Relaxed structures: NbWSe2Te2

In NbWSe2Te2, one W atom in 4 was replaced by V or Mo. All runs used one cell of 24 atoms, in which the atoms and the lattice relaxed.

V substituting for W in NbWSe2Te2 (P3m1), 1 in 4, relaxed in PBE+D3(BJ) (VASP):
{"group": "P3m1", "cell": {"a": 6.924, "c": 13.023}, "sites": [["Nb", "1b", "1/3", "2/3", 0.2585], ["Nb", "3d", 0.3341, 0.1671, 0.2587], ["Se", "1a", 0, 0, 0.3834], ["Se", "1b", "1/3", "2/3", 0.8789], ["Se", "3d", 0.0001, 0.5, 0.384], ["Se", "3d", 0.3272, 0.1636, 0.8753], ["Te", "1a", 0, 0, 0.1102], ["Te", "1b", "1/3", "2/3", 0.6138], ["Te", "3d", 0.3293, 0.1646, 0.6154], ["Te", "3d", 0.5002, 0.0004, 0.1095], ["V", "1a", 0, 0, 0.7562], ["W", "3d", 0.0009, 0.5005, 0.7568]]}

Mo substituting for W in NbWSe2Te2 (P3m1), 1 in 4, relaxed in PBE+D3(BJ) (VASP):
{"group": "P3m1", "cell": {"a": 6.911, "c": 13.096}, "sites": [["Mo", "1a", 0, 0, 0.7547], ["Nb", "1b", "1/3", "2/3", 0.2592], ["Nb", "3d", 0.3338, 0.1669, 0.2591], ["Se", "1a", 0, 0, 0.3839], ["Se", "1b", "1/3", "2/3", 0.877], ["Se", "3d", 0, 0.5, 0.3841], ["Se", "3d", 0.3333, 0.1667, 0.8772], ["Te", "1a", 0, 0, 0.1114], ["Te", "1b", "1/3", "2/3", 0.6136], ["Te", "3d", 0.3327, 0.1663, 0.613], ["Te", "3d", 0.5, 0, 0.1112], ["W", "3d", 0.5007, 0.0013, 0.7554]]}
